Relaxed structures: Al2O3

In Al2O3, one O atom in 18 (site 8 of 9) was replaced by N, F or Cl. All runs used one cell of 30 atoms, in which the atoms and the lattice relaxed.

Al2O3 (Pm), relaxed in r2SCAN+D3(BJ):
{"group": "Pm", "cell": {"a": 7.173, "b": 3.035, "c": 7.551, "beta": 90.87}, "sites": [["Al", "1a", 0.5706, 0, 0.4543], ["Al", "1a", 0.618, 0, 0.8971], ["Al", "1a", 0.9984, 0, 0.6148], ["Al", "1a", 0.9988, 0, 0.0012], ["Al", "1b", 0.3115, 0.5, 0.7573], ["Al", "1b", 0.7971, 0.5, 0.2475], ["O", "1a", 0.1884, 0, 0.8508], ["O", "1a", 0.4608, 0, 0.6557], ["O", "1a", 0.7445, 0, 0.1096], ["O", "1a", 0.8307, 0, 0.4289], ["O", "1a", 0.8427, 0, 0.7972], ["O", "1b", 0.021, 0.5, 0.125], ["O", "1b", 0.1213, 0.5, 0.5819], ["O", "1b", 0.501, 0.5, 0.9214], ["O", "1b", 0.5534, 0.5, 0.3449]]}

N substituting for O (site 8 of 9) in Al2O3 (Pm), 1 in 18, spin-polarized, relaxed in r2SCAN:
30
Lattice="0 -6.1131 0 7.252 0 0.0503 -0.0238 -3.0566 7.616" pbc="T T T"
O 5.366 -6.108 0.858
O 0.098 -4.585 0.929
O 5.366 -3.061 0.858
O 0.088 -1.528 0.922
Al 5.721 -4.585 1.871
Al 5.721 -1.528 1.881
O 4.018 -4.585 2.694
O 3.981 -1.528 2.657
O 5.986 -6.152 3.279
O 5.986 -3.017 3.279
Al 4.125 -6.125 3.498
Al 4.125 -3.045 3.498
O 0.863 -7.641 4.497
N 0.884 -4.585 4.488
Al 7.169 -6.15 4.665
Al 7.169 -3.02 4.665
O 3.371 -6.136 5.045
O 3.371 -3.034 5.045
Al 2.245 -7.641 5.83
Al 2.295 -4.585 5.822
O 6.125 -6.133 6.116
O 6.125 -3.037 6.116
O 1.407 -6.102 6.566
O 1.407 -3.068 6.566
Al 4.478 -6.124 6.847
Al 4.478 -3.045 6.847
O 3.632 -7.641 7.046
O 3.672 -4.585 7.019
Al 7.218 -6.111 7.657
Al 7.218 -3.058 7.657

N substituting for O (site 8 of 9) in Al2O3 (Pm), 1 in 18, spin-polarized, relaxed in PBEsol:
30
Lattice="0 -6.1302 0 7.2684 0 0.0428 -0.0318 -3.0651 7.6235" pbc="T T T"
O 5.378 -6.124 0.853
O 0.106 -4.598 0.924
O 5.378 -3.072 0.853
O 0.092 -1.533 0.919
Al 5.748 -4.598 1.88
Al 5.743 -1.533 1.883
O 4.032 -4.598 2.7
O 3.996 -1.533 2.662
O 6.012 -6.166 3.272
O 6.012 -3.029 3.272
Al 4.149 -6.142 3.508
Al 4.149 -3.053 3.508
O 0.873 -7.663 4.484
N 0.895 -4.598 4.483
Al 7.198 -6.162 4.676
Al 7.198 -3.034 4.676
O 3.378 -6.156 5.058
O 3.378 -3.039 5.058
Al 2.24 -7.663 5.819
Al 2.293 -4.598 5.812
O 6.116 -6.156 6.11
O 6.116 -3.04 6.11
O 1.383 -6.116 6.548
O 1.383 -3.079 6.548
Al 4.466 -6.144 6.847
Al 4.466 -3.051 6.847
O 3.654 -4.598 7.037
O 3.604 -7.663 7.069
Al 7.207 -6.129 7.651
Al 7.207 -3.067 7.651

N substituting for O (site 8 of 9) in Al2O3 (Pm), 1 in 18, spin-polarized, relaxed in r2SCAN+D3(BJ):
30
Lattice="0 -6.0965 0 7.2221 0 0.0377 -0.0367 -3.0482 7.5781" pbc="T T T"
Al 7.214 -3.047 0.038
Al 7.214 -0.001 0.038
O 5.351 -6.091 0.844
O 5.351 -3.054 0.844
O 0.113 -4.572 0.941
O 0.101 -1.524 0.933
Al 5.702 -4.572 1.864
Al 5.699 -1.524 1.868
O 3.947 -1.524 2.624
O 3.982 -4.572 2.661
O 5.95 -6.133 3.254
O 5.95 -3.011 3.254
Al 4.09 -6.108 3.464
Al 4.09 -3.036 3.464
N 0.881 -4.572 4.445
O 0.86 -7.621 4.457
Al 7.138 -6.133 4.633
Al 7.138 -3.012 4.633
O 3.352 -6.12 5.017
O 3.352 -3.025 5.017
Al 2.225 -7.621 5.794
Al 2.276 -4.572 5.786
O 6.087 -6.117 6.073
O 6.087 -3.028 6.073
O 1.383 -6.084 6.522
O 1.383 -3.061 6.522
Al 4.445 -6.109 6.803
Al 4.445 -3.036 6.803
O 3.596 -7.621 7.018
O 3.639 -4.572 6.99

F substituting for O (site 8 of 9) in Al2O3 (Pm), 1 in 18, relaxed in r2SCAN:
30
Lattice="0 -5.9511 0 7.5243 0 0.1283 0.0552 -2.9756 7.8743" pbc="T T T"
Al 0.142 -2.965 0.003
Al 0.142 -0.011 0.003
O 5.571 -5.94 1.007
O 0.113 -4.463 0.957
O 5.571 -2.987 1.007
O 0.097 -1.488 0.989
Al 5.984 -1.488 2.043
Al 5.999 -4.463 2.057
O 4.271 -4.463 2.826
O 4.25 -1.488 2.792
O 6.29 -5.94 3.407
O 6.29 -2.987 3.407
Al 4.287 -5.961 3.709
Al 4.287 -2.966 3.709
F 0.593 -4.463 4.637
O 0.778 -7.439 4.756
Al 7.245 -6.047 4.914
Al 7.245 -2.88 4.914
O 3.127 -5.912 4.987
O 3.127 -3.014 4.987
Al 2.391 -7.439 5.934
Al 2.554 -4.463 6.09
O 6.544 -5.917 6.531
O 6.544 -3.01 6.531
O 1.635 -5.91 6.862
O 1.635 -3.016 6.862
O 3.998 -7.439 7.025
O 4.065 -4.463 7.087
Al 4.911 -5.974 7.275
Al 4.911 -2.953 7.275

F substituting for O (site 8 of 9) in Al2O3 (Pm), 1 in 18, relaxed in PBEsol:
30
Lattice="0 -6.0845 0 7.3524 0 0.0198 -0.0559 -3.0423 7.6674" pbc="T T T"
O 5.476 -6.075 0.873
O 0.151 -4.563 0.885
O 5.476 -3.052 0.873
O 0.132 -1.521 0.916
Al 5.897 -4.563 1.938
Al 5.891 -1.521 1.942
O 4.164 -4.563 2.731
O 4.164 -1.521 2.737
O 6.191 -6.075 3.279
O 6.191 -3.051 3.279
Al 4.291 -6.082 3.605
Al 4.291 -3.045 3.605
F 0.784 -4.563 4.308
O 0.863 -7.606 4.435
Al 7.245 -6.155 4.779
Al 7.245 -2.972 4.779
O 3.254 -6.051 5.022
O 3.254 -3.076 5.022
Al 2.253 -7.606 5.719
Al 2.336 -4.563 5.862
O 6.099 -6.083 6.147
O 6.099 -3.044 6.147
O 1.23 -6.014 6.381
O 1.23 -3.113 6.381
Al 4.489 -6.101 6.971
Al 4.489 -3.026 6.971
O 3.555 -7.606 7.055
O 3.622 -4.563 7.129
Al 7.249 -6.075 7.66
Al 7.249 -3.052 7.66

F substituting for O (site 8 of 9) in Al2O3 (Pm), 1 in 18, relaxed in r2SCAN+D3(BJ):
30
Lattice="0 -5.9413 0 7.4846 0 0.1094 0.0358 -2.9706 7.841" pbc="T T T"
Al 0.14 -2.961 0.014
Al 0.14 -0.01 0.014
O 5.549 -5.93 0.987
O 0.126 -4.456 0.969
O 5.549 -2.981 0.987
O 0.11 -1.485 0.999
Al 5.968 -4.456 2.038
Al 5.955 -1.485 2.024
O 4.231 -4.456 2.787
O 4.215 -1.485 2.756
O 6.25 -5.926 3.38
O 6.25 -2.986 3.38
Al 4.252 -5.95 3.674
Al 4.252 -2.962 3.674
F 0.599 -4.456 4.615
O 0.77 -7.427 4.723
Al 7.204 -6.035 4.882
Al 7.204 -2.877 4.882
O 3.1 -5.902 4.957
O 3.1 -3.01 4.957
Al 2.362 -7.427 5.901
Al 2.515 -4.456 6.052
O 6.487 -5.906 6.485
O 6.487 -3.006 6.485
O 1.601 -5.902 6.823
O 1.601 -3.01 6.823
O 3.948 -7.427 6.997
O 4.013 -4.456 7.061
Al 4.86 -5.962 7.229
Al 4.86 -2.949 7.229

Cl substituting for O (site 8 of 9) in Al2O3 (Pm), 1 in 18, spin-polarized, relaxed in r2SCAN:
30
Lattice="0 -6.0472 0 7.3426 0 0.0649 -0.0091 -3.0236 7.6449" pbc="T T T"
O 0.104 -4.535 0.844
O 5.425 -6.039 0.936
O 5.425 -3.031 0.936
O 0.077 -1.512 0.888
Al 5.87 -4.535 1.96
Al 5.851 -1.512 1.983
O 4.204 -4.535 2.796
O 4.092 -1.512 2.778
O 6.129 -6.098 3.334
O 6.129 -2.973 3.334
Cl 1.487 -4.535 3.525
Al 4.275 -6.055 3.615
Al 4.275 -3.015 3.615
O 0.81 -7.559 4.541
Al 7.241 -5.999 4.817
Al 7.241 -3.072 4.817
O 3.438 -6.069 5.142
O 3.438 -3.002 5.142
Al 2.24 -7.559 5.782
Al 2.402 -4.535 5.865
O 6.091 -6.149 6.212
O 6.091 -2.922 6.212
O 1.283 -5.94 6.38
O 1.283 -3.131 6.38
Al 4.481 -6.085 7.005
Al 4.481 -2.986 7.005
O 3.513 -7.559 7.165
O 3.654 -4.535 7.159
Al 7.244 -6.035 7.652
Al 7.244 -3.036 7.652

Cl substituting for O (site 8 of 9) in Al2O3 (Pm), 1 in 18, spin-polarized, relaxed in PBEsol:
30
Lattice="0 -6.0694 0 7.3531 0 0.0559 -0.0185 -3.0347 7.6523" pbc="T T T"
O 5.432 -6.06 0.925
O 0.114 -4.552 0.855
O 5.432 -3.044 0.925
O 0.081 -1.517 0.889
Al 5.884 -4.552 1.961
Al 5.86 -1.517 1.974
O 4.202 -4.552 2.794
O 4.101 -1.517 2.781
O 6.147 -6.115 3.32
O 6.147 -2.989 3.32
Cl 1.494 -4.552 3.548
Al 4.289 -6.076 3.623
Al 4.289 -3.028 3.623
O 0.817 -7.587 4.528
Al 7.256 -6.027 4.817
Al 7.256 -3.077 4.817
O 3.437 -6.094 5.152
O 3.437 -3.01 5.152
Al 2.233 -7.587 5.784
Al 2.388 -4.552 5.862
O 6.085 -6.178 6.201
O 6.085 -2.926 6.201
O 1.267 -5.964 6.377
O 1.267 -3.14 6.377
Al 4.468 -6.109 6.996
Al 4.468 -2.995 6.996
O 3.492 -7.587 7.18
O 3.638 -4.552 7.169
Al 7.233 -6.059 7.652
Al 7.233 -3.045 7.652

Cl substituting for O (site 8 of 9) in Al2O3 (Pm), 1 in 18, spin-polarized, relaxed in r2SCAN+D3(BJ):
30
Lattice="0 -6.0299 0 7.3132 0 0.0555 -0.0186 -3.0149 7.6133" pbc="T T T"
O 0.115 -4.522 0.85
O 5.408 -6.023 0.924
O 5.408 -3.022 0.924
O 0.09 -1.507 0.895
Al 5.851 -4.522 1.952
Al 5.83 -1.507 1.97
O 4.061 -1.507 2.75
O 4.177 -4.522 2.768
O 6.099 -6.079 3.313
O 6.099 -2.966 3.313
Cl 1.479 -4.522 3.5
Al 4.245 -6.038 3.588
Al 4.245 -3.007 3.588
O 0.806 -7.537 4.51
Al 7.21 -5.98 4.79
Al 7.21 -3.064 4.79
O 3.42 -6.052 5.118
O 3.42 -2.993 5.118
Al 2.223 -7.537 5.755
Al 2.382 -4.522 5.836
O 6.057 -6.133 6.177
O 6.057 -2.911 6.177
O 1.268 -5.924 6.351
O 1.268 -3.121 6.351
Al 4.451 -6.068 6.97
Al 4.451 -2.977 6.97
O 3.482 -7.537 7.142
O 3.623 -4.522 7.135
Al 7.207 -6.018 7.617
Al 7.207 -3.027 7.617
